Trigonal LuMn3B4O12 from first principles

The starting structure is that of TmAl3B4O12 (R32), with Al replaced by Mn, and Tm replaced by Lu.

VASP relaxed the atoms and the lattice in PBE+U, with PBE PAW potentials (B, O, Mn_pv, Lu_3), a 520 eV cutoff, Gaussian smearing of 0.05 eV, U = 3.9 eV on Mn d and 4×4×4 k-points along the computed cell's own vectors. r2SCAN was run once at that geometry, with no U, from the same starting spins. The spins are collinear and spin–orbit coupling is left out, so no moment has an orbital part. An atom's moment is the part within a sphere round it, so the atoms' moments needn't add up to the cell's. In a test, such moments on V to Ni lay typically 0.2 to 0.4 μB from measured ordered moments. In a test, a search of spin orders like the one below ended with antiparallel spins for three in four known antiferromagnets, and with parallel ones for seven in eight ferromagnets.

Computing times, on virtual CPUs of a shared server
Method | k-points | Work | Runs | Total CPU time
PBE+U (VASP) | 4×4×4 | 1 cell of 20 atoms, relaxed | 5 | 86 min
r2SCAN (VASP) | 4×4×4 | 1 cell of 20 atoms, fixed geometry | 1 | 20 min
A total includes any relaxation, mostly from another method's geometry, and further runs for band edges, spin states, other properties or references, whose cells and meshes can differ.

A machine-learned potential finds that the relaxed structure, once disturbed, distorts and gains about 25 meV per atom or more. With the Lu_3 pseudopotential, Lu's bonds to O and F come out up to about 1% shorter than in all-electron runs with the same functional, and volumes up to 4% smaller. In a metal, r2SCAN tends to overstate moments. The PBE+U formation energy is against the pure elements, each relaxed by the same method but with no U on Mn. It includes the fitted corrections of Wang et al. (2021) that the Materials Project uses: −0.687 eV for each O and −1.668 eV for each Mn. In a test on known compounds, such values lay typically 0.05 eV per atom from measured enthalpies, and over 0.18 in one case of ten. It doesn't show whether the crystal is stable against other compounds.

The crystal is trigonal, R32 (No. 155, hexagonal axes), with a = 9.616 Å, c = 7.723 Å. These and the sites are of the conventional cell, and the computed one has 20 atoms.

Element | Site | Position | Spin moment in PBE+U (μB) | Spin moment in r2SCAN (μB)
B | 9e | 0, 0.4538, 1/2 | 0.02 | 0.02
B | 3b | 0, 0, 1/2 | 0.03 | 0.03
O | 9e | 0, 0.5981, 1/2 | −0.10 | −0.05
O | 9e | 0, 0.8565, 1/2 | −0.08 | −0.02
O | 18f | 0.0173, 0.2020, 0.1764 | −0.03 | 0.00
Mn | 9d | 0, 0.5447, 0 | 4.11 | 3.90
Lu | 3a | 0, 0, 0 | 0.02 | 0.02

Property | Method and value
Net spin moment of the 20-atom cell | PBE+U gives 12.00 μB, r2SCAN gives 11.99 μB
Formation energy | PBE+U gives −2.651 eV/atom
Volume | PBE+U gives 10.31 Å³ per atom

In PBE+U the state given has parallel spins, and no gap or one of under 0.1 eV. Its spins started with sizes of 5 μB on Mn. The crystal was first relaxed from a start with parallel spins, and one other pattern of signs was then tried at that geometry. The first state is the one given. The other had antiparallel spins that don't cancel, with a net moment of 4.02 μB for this cell, and lay 108 meV per atom of Mn above it. An order that wasn't tried may lie lower. The relaxation kept the symmetry of the atoms and their starting spins. Any distortions of under 0.02 Å were then averaged out.